Relaxed structures: Ga4TeSeS2

In Ga4TeSeS2, every Ga atom was replaced by Al or In. Each began in the structure of Ga4TeSeS2, and the atoms and the lattice relaxed within its symmetry.

In4TeSeS2 (P3m1), relaxed in PBE+D3(BJ) (GPAW) (doubtful):
{"group": "P3m1", "cell": {"a": 4.022, "c": 16.516}, "sites": [["In", "1a", 0, 0, 0.6501], ["In", "1a", 0, 0, 0.8182], ["In", "1c", "2/3", "1/3", 0.1777], ["In", "1c", "2/3", "1/3", 0.3466], ["S", "1a", 0, 0, 0.4122], ["S", "1c", "2/3", "1/3", 0.584], ["Se", "1a", 0, 0, 0.0993], ["Te", "1c", "2/3", "1/3", 0.912]]}

Al4TeSeS2 (P3m1), held on the lattice of Ga4TeSeS2, relaxed in PBE+D3(BJ) (GPAW):
{"group": "P3m1", "cell": {"a": 3.775, "c": 15.846}, "sites": [["Al", "1a", 0, 0, 0.6528], ["Al", "1a", 0, 0, 0.8138], ["Al", "1c", "2/3", "1/3", 0.1818], ["Al", "1c", "2/3", "1/3", 0.3432], ["S", "1a", 0, 0, 0.4031], ["S", "1c", "2/3", "1/3", 0.5927], ["Se", "1a", 0, 0, 0.1091], ["Te", "1c", "2/3", "1/3", 0.9037]]}
